Relaxed structures: Pt2Si

One point defect at a time was put into Pt2Si: Si vacancy; Pt-on-Si antisite. The perfect cell has 24 atoms. Its lattice was held, and the atoms relaxed.

A neutral Si vacancy in Pt2Si (I4/mmm), 24-atom cell, relaxed in PBE (VASP):
{"group": "I4/mmm", "cell": {"a": 7.936, "c": 12.042}, "sites": [["Pt", "16n", 0, 0.2465, 0.1233], ["Pt", "16n", 0, 0.25, 0.3751], ["Si", "2b", 0, 0, 0.5], ["Si", "4c", 0, 0.5, 0], ["Si", "8f", 0.25, 0.25, 0.25]]}

A neutral Pt-on-Si antisite in Pt2Si (I4/mmm), 24-atom cell, relaxed in PBE (VASP):
{"group": "I4/mmm", "cell": {"a": 7.936, "c": 12.042}, "sites": [["Pt", "2a", 0, 0, 0], ["Pt", "16n", 0, 0.249, 0.3782], ["Pt", "16n", 0, 0.2567, 0.136], ["Si", "2b", 0, 0, 0.5], ["Si", "4c", 0, 0.5, 0], ["Si", "8f", 0.25, 0.25, 0.25]]}
